Relaxed structures: FeS2

A uniaxial stress strained FeS2 along [001]. Positive strain is tensile. The atoms and the rest of the lattice relaxed, so that the only stress is the imposed one.

FeS2 (Pnnm), relaxed in LDA (SIESTA):
{"group": "Pnnm", "cell": {"a": 4.361, "b": 5.318, "c": 3.329}, "sites": [["Fe", "2a", 0, 0, 0], ["S", "4g", 0.2083, 0.3735, 0]]}

FeS2 (Pnnm), -1.5% uniaxial strain along [001], relaxed in PBEsol (VASP):
{"group": "Pnnm", "cell": {"a": 4.397, "b": 5.345, "c": 3.296}, "sites": [["Fe", "2a", 0, 0, 0], ["S", "4g", 0.2049, 0.3747, 0]]}

FeS2 (Pnnm), -1.5% uniaxial strain along [001], relaxed in LDA (SIESTA):
{"group": "Pnnm", "cell": {"a": 4.388, "b": 5.324, "c": 3.279}, "sites": [["Fe", "2a", 0, 0, 0], ["S", "4g", 0.2066, 0.3735, 0]]}

FeS2 (Pnnm), +1.5% uniaxial strain along [001], relaxed in PBEsol (VASP):
{"group": "Pnnm", "cell": {"a": 4.346, "b": 5.332, "c": 3.397}, "sites": [["Fe", "2a", 0, 0, 0], ["S", "4g", 0.2078, 0.3749, 0]]}

FeS2 (Pnnm), +1.5% uniaxial strain along [001], relaxed in LDA (SIESTA):
{"group": "Pnnm", "cell": {"a": 4.336, "b": 5.312, "c": 3.379}, "sites": [["Fe", "2a", 0, 0, 0], ["S", "4g", 0.2098, 0.3736, 0]]}

FeS2 (Pnnm), +3% uniaxial strain along [001], relaxed in PBEsol (VASP):
{"group": "Pnnm", "cell": {"a": 4.323, "b": 5.327, "c": 3.447}, "sites": [["Fe", "2a", 0, 0, 0], ["S", "4g", 0.2091, 0.3749, 0]]}

FeS2 (Pnnm), +3% uniaxial strain along [001], relaxed in LDA (SIESTA):
{"group": "Pnnm", "cell": {"a": 4.312, "b": 5.307, "c": 3.429}, "sites": [["Fe", "2a", 0, 0, 0], ["S", "4g", 0.2111, 0.3735, 0]]}

FeS2 (Pnnm), +3% uniaxial strain along [001], other dimensions held, relaxed in PBEsol (VASP):
{"group": "Pnnm", "cell": {"a": 4.37, "b": 5.338, "c": 3.447}, "sites": [["Fe", "2a", 0, 0, 0], ["S", "4g", 0.2091, 0.375, 0]]}

FeS2 (Pnnm), +3% uniaxial strain along [001], other dimensions held, relaxed in LDA (SIESTA):
{"group": "Pnnm", "cell": {"a": 4.361, "b": 5.318, "c": 3.429}, "sites": [["Fe", "2a", 0, 0, 0], ["S", "4g", 0.2112, 0.3736, 0]]}
